Monoclinic Rh2Pt5 from first principles

The starting structure is a calculated one from the Alexandria database (agm005531204).

r2SCAN: meta-GGA DFT (VASP), gave the structure
PBEsol: plane-wave DFT (VASP), relaxed for itself
PET-OMat-S: machine-learned potential, relaxed for itself

Computing times, on virtual CPUs of a shared AMD EPYC server
Method | k-points | One run
r2SCAN (VASP) | 11×11×6 | not given
r2SCAN (GPAW) | 11×11×6 | 6.3 min on 8 CPUs
PBEsol (VASP) | 11×11×6 | not given
OFR2 (VASP) | 11×11×6 | not given
PET-OMat-S | n/a | under 1 s on 1 CPU
One run is the wall time to compute the 7-atom cell from scratch, at fixed geometry with those k-points, plus any analysis of its bands, orbitals and charges, which differs between methods.

The density of states is a broadened average over interpolated bands, and can be 20% or more from the value at the Fermi level itself.

The crystal is monoclinic (C2/m). Its primitive cell in JSON:
{"lattice_angstrom": [[4.3637, -1.9516, -0.0067], [4.3637, 1.9516, -0.0067], [-0.8853, 0.0, 6.1203]], "species": ["Rh", "Rh", "Pt", "Pt", "Pt", "Pt", "Pt"], "fractional": [[0.2838, 0.2838, 0.8605], [0.7162, 0.7162, 0.1395], [0.0, 0.0, 0.0], [0.1444, 0.1444, 0.428], [0.8556, 0.8556, 0.572], [0.4289, 0.4289, 0.281], [0.5711, 0.5711, 0.719]]}

At 0 K, PET-OMat-S finds no imaginary vibration in a supercell of 56 atoms.

Property | Method and value
Formation energy (eV/atom) | r2SCAN gives −0.012, PBEsol gives −0.011, PET-OMat-S gives −0.020
Volume per atom (Å³) | r2SCAN gives 14.89, PBEsol gives 14.58, PET-OMat-S gives 15.15
Bulk modulus (GPa) | PET-OMat-S gives 235
Density of states at E_F (states/eV per atom) | r2SCAN gives 1.79, PBEsol gives 1.81

It has no band gap in r2SCAN, and the states at the Fermi level are mainly Pt d and Rh d.